Relaxed structures: BP

Films of BP with (10-10) faces were cut to different thicknesses. Each has the bulk's composition, and bare surfaces. The in-plane lattice was held at the bulk's, and all atoms relaxed.

The (10-10) surface of BP (P63mc), 5.5 Å film, relaxed in PBE (GPAW):
8
Lattice="3.2004 0 0 0 5.3066 0 0 0 16.693" pbc="T T F"
P 1.6 4.593 6.461
B 1.6 2.79 6.846
B 0 5.278 7.347
P 0 1.931 7.394
B 0 2.625 9.346
P 0 4.584 9.299
B 1.6 0.137 9.847
P 1.6 1.94 10.233

The (10-10) surface of BP (P63mc), 13.8 Å film, relaxed in PBE (GPAW):
20
Lattice="3.2004 0 0 0 5.3066 0 0 0 25.0023" pbc="T T F"
P 1.6 4.613 6.481
B 1.6 2.813 6.828
P 0 1.945 7.377
B 0 5.286 7.384
B 0 2.656 9.276
P 0 4.632 9.258
P 1.6 1.972 10.186
B 1.6 5.292 10.19
B 1.6 2.645 12.038
P 1.6 4.628 12.041
P 0 1.975 12.961
B 0 5.298 12.965
B 0 2.639 14.813
P 0 4.625 14.816
B 1.6 0.003 15.726
P 1.6 1.979 15.745
B 1.6 2.632 17.618
P 1.6 4.599 17.625
B 0 0.16 18.175
P 0 1.959 18.522
